Relaxed structures: Sc4AlN5

Biaxial strain was applied to Sc4AlN5 in the (010) plane. Positive strain is tensile. Indices refer to the conventional cell of the ordered crystal (C2/m). On the cubic axes of the simpler crystal in which Al and Sc aren't told apart, (010) is of the type {110}. The atoms and the rest of the lattice relaxed, so that the only stress is the imposed one.

Sc4AlN5 (C2/m), -1.5% biaxial strain in the (010) plane, relaxed in PBE (VASP):
{"group": "C2/m", "cell": {"a": 10.246, "b": 3.162, "c": 7.577, "beta": 119.15}, "sites": [["Al", "2b", 0, 0.5, 0], ["N", "2d", 0, 0.5, 0.5], ["N", "4i", 0.0941, 0, 0.9059], ["N", "4i", 0.1957, 0.5, 0.2908], ["Sc", "4i", 0.1001, 0, 0.3967], ["Sc", "4i", 0.2002, 0.5, 0.8035]]}

Sc4AlN5 (C2/m), +1.5% biaxial strain in the (010) plane, relaxed in PBE (VASP):
{"group": "C2/m", "cell": {"a": 10.558, "b": 3.119, "c": 7.808, "beta": 119.15}, "sites": [["Al", "2b", 0, 0.5, 0], ["N", "2d", 0, 0.5, 0.5], ["N", "4i", 0.0938, 0, 0.9072], ["N", "4i", 0.1974, 0.5, 0.2931], ["Sc", "4i", 0.099, 0, 0.3951], ["Sc", "4i", 0.2015, 0.5, 0.8029]]}

Sc4AlN5 (C2/m), +3% biaxial strain in the (010) plane, relaxed in PBE (VASP):
{"group": "C2/m", "cell": {"a": 10.714, "b": 3.101, "c": 7.923, "beta": 119.15}, "sites": [["Al", "2b", 0, 0.5, 0], ["N", "2d", 0, 0.5, 0.5], ["N", "4i", 0.0935, 0, 0.9079], ["N", "4i", 0.1982, 0.5, 0.2942], ["Sc", "4i", 0.0984, 0, 0.3943], ["Sc", "4i", 0.2024, 0.5, 0.8026]]}

Sc4AlN5 (C2/m), +3% biaxial strain in the (010) plane, other dimensions held, relaxed in PBE (VASP):
{"group": "C2/m", "cell": {"a": 10.714, "b": 3.139, "c": 7.923, "beta": 119.15}, "sites": [["Al", "2b", 0, 0.5, 0], ["N", "2d", 0, 0.5, 0.5], ["N", "4i", 0.0939, 0, 0.9075], ["N", "4i", 0.1975, 0.5, 0.2935], ["Sc", "4i", 0.0981, 0, 0.394], ["Sc", "4i", 0.2028, 0.5, 0.8027]]}
